LiLa4MnO8 (Cmmm)

The starting structure is that of LiLa4NiO8 (Cmmm), with Ni replaced by Mn.

Method
VASP relaxed the atoms and the lattice in PBE+U, with PBE PAW potentials (Li_sv, O, Mn_pv, La), a 520 eV cutoff, Gaussian smearing of 0.05 eV, U = 3.9 eV on Mn d and 4×3×3 k-points along the computed cell's own vectors. r2SCAN was run once at that geometry, with no U, from the same starting spins. The spins are collinear and spin–orbit coupling is left out, so no moment has an orbital part. An atom's moment is the part within a sphere round it, so the atoms' moments needn't add up to the cell's. In a test, such moments on V to Ni lay typically 0.2 to 0.4 μB from measured ordered moments. In a test, a search of spin orders like the one below ended with antiparallel spins for three in four known antiferromagnets, and with parallel ones for seven in eight ferromagnets.

Computing times, on virtual CPUs of a shared server
Method | k-points | Work | Runs | Total CPU time
PBE+U (VASP) | 4×3×3 | 1 cell of 28 atoms, relaxed | 7 | 7.9 h
r2SCAN (VASP) | 4×3×3 | 1 cell of 28 atoms, fixed geometry | 1 | 2.1 h
A total includes any relaxation, mostly from another method's geometry, and further runs for band edges, spin states, other properties or references, whose cells and meshes can differ.

The PBE+U formation energy is against the pure elements, each relaxed by the same method but with no U on Mn. It includes the fitted corrections of Wang et al. (2021) that the Materials Project uses: −0.687 eV for each O and −1.668 eV for each Mn. In a test on known compounds, such values lay typically 0.05 eV per atom from measured enthalpies, and over 0.18 in one case of ten. It doesn't show whether the crystal is stable against other compounds.

Structure
The crystal is orthorhombic (Cmmm). Its 28-atom cell in extended XYZ format, in Å:
28
Lattice="2.7024 -6.4635 0 5.4047 0 -5.4053 5.4047 0 5.4053" pbc="T T T"
Li 2.702 0 0
Li 8.107 0 0
O 8.107 -4.131 -2.703
O 2.702 -2.357 0
O 5.405 -4.107 0
O 5.405 -2.333 2.703
O 4.064 0 1.37
O 6.746 0 -1.37
O 6.746 0 -4.035
O 4.064 0 4.035
O 8.107 -4.131 2.703
O 8.107 -2.357 0
O 10.809 -4.107 0
O 5.405 -2.333 -2.703
O 4.064 0 -4.035
O 6.746 0 4.035
O 6.746 0 1.37
O 4.064 0 -1.37
Mn 5.405 0 -2.703
Mn 5.405 0 2.703
La 8.107 -1.771 -2.703
La 5.405 -4.692 2.703
La 2.702 -4.672 0
La 5.405 -1.791 0
La 8.107 -1.771 2.703
La 5.405 -4.692 -2.703
La 8.107 -4.672 0
La 10.809 -1.791 0

Spin moments in μB, in the same order of atoms:
PBE+U: 0.00 0.00 0.05 0.00 0.00 −0.05 0.00 0.00 0.00 0.00 −0.05 0.00 0.00 0.05 0.00 0.00 0.00 0.00 3.72 −3.72 0.01 −0.01 0.00 0.00 −0.01 0.01 0.00 0.00
r2SCAN: 0.00 0.00 0.07 0.00 0.00 −0.07 −0.02 0.02 0.02 −0.02 −0.07 0.00 0.00 0.07 0.02 −0.02 −0.02 0.02 3.58 −3.58 0.01 −0.01 0.00 0.00 −0.01 0.01 0.00 0.00

Results
Property | Method and value
Net spin moment of the 28-atom cell | PBE+U gives 0.00 μB, r2SCAN gives 0.00 μB
Formation energy | PBE+U gives −3.358 eV/atom
Volume | PBE+U gives 13.49 Å³ per atom

In PBE+U the state given has antiparallel spins that cancel, and a gap at the computed k-points. Its spins started with sizes of 5 μB on Mn. The cell was doubled to hold this order. The crystal was first relaxed from a start with parallel spins, and two other patterns of signs were then tried at that geometry. The lower lay 6 meV per atom of Mn below the first state, so it was relaxed in its turn and is the one given. The first had parallel spins, with a net moment of 8.00 μB for this cell. So small a difference leaves the true order open. The relaxation kept the symmetry of the atoms and their starting spins. Any distortions of under 0.02 Å were then averaged out.

Experiment
The measured ordered moment of Mn is 3.61 μB at 2 K (Burley et al., 2002; on samples of about this composition whose sites are disordered; it includes the orbital moment), while PBE+U gives 3.72 μB.